Crystal record: KFe2Al9 (P6/mmm)

The starting structure is that of KCo2In9 (P6/mmm), with Co replaced by Fe, and In replaced by Al.

Method
VASP relaxed the atoms and the lattice in PBE, with PBE PAW potentials (Al, K_sv, Fe_pv), a 520 eV cutoff, Gaussian smearing of 0.1 eV and 4×4×7 k-points along the computed cell's own vectors. The spins are collinear and spin–orbit coupling is left out, so no moment has an orbital part. An atom's moment is the part within a sphere round it, so the atoms' moments needn't add up to the cell's.

Computing times, on virtual CPUs of a shared Intel Xeon server
Method | k-points | Work | Runs | Total CPU time
PBE (VASP) | 4×4×7 | 1 cell of 12 atoms, relaxed | 10 | 2.6 h
A total includes any relaxation, mostly from another method's geometry, and further runs for band edges, spin states, other properties or references, whose cells and meshes can differ.

A machine-learned potential finds that the relaxed structure, once disturbed, distorts and gains about 15 meV per atom or more. The PBE formation energy is against the pure elements, each relaxed by the same method, and has no fitted corrections. In a test on known compounds, such values lay typically 0.05 eV per atom from measured enthalpies, and over 0.18 in one case of ten. It doesn't show whether the crystal is stable against other compounds.

Results
Property | Method and value
Net spin moment of the 12-atom cell | PBE gives 0.00 μB
Formation energy | PBE gives −0.190 eV/atom
Volume | PBE gives 18.18 Å³ per atom

In PBE the state given has no atom with a moment of 0.1 μB or more, and no gap or one of under 0.1 eV. Its spins started with sizes of 3 μB on Fe. The crystal was first relaxed from a start with parallel spins, and two other patterns of signs were then tried at that geometry. Both ended with much the same moments as the first. An order that wasn't tried may lie lower. The relaxation kept the symmetry of the atoms and their starting spins. Any distortions of under 0.02 Å were then averaged out.

Structure
The crystal is hexagonal (P6/mmm). Its 12-atom cell in JSON:
{"lattice_angstrom": [[8.0448, 0.0, 0.0], [-4.0224, 6.967, 0.0], [0.0, 0.0, 3.8925]], "species": ["Al", "Al", "Al", "Al", "Al", "Al", "Al", "Al", "Al", "K", "Fe", "Fe"], "fractional": [[0.7835, 0.5669, 0.5], [0.5, 0.5, 0.0], [0.5, 0.0, 0.0], [0.4331, 0.2165, 0.5], [0.2165, 0.4331, 0.5], [0.2165, 0.7835, 0.5], [0.5669, 0.7835, 0.5], [0.0, 0.5, 0.0], [0.7835, 0.2165, 0.5], [0.0, 0.0, 0.0], [0.6667, 0.3333, 0.0], [0.3333, 0.6667, 0.0]]}

Spin moments in μB, in the same order of atoms:
PBE: 0.00 0.00 0.00 0.00 0.00 0.00 0.00 0.00 0.00 0.00 0.00 0.00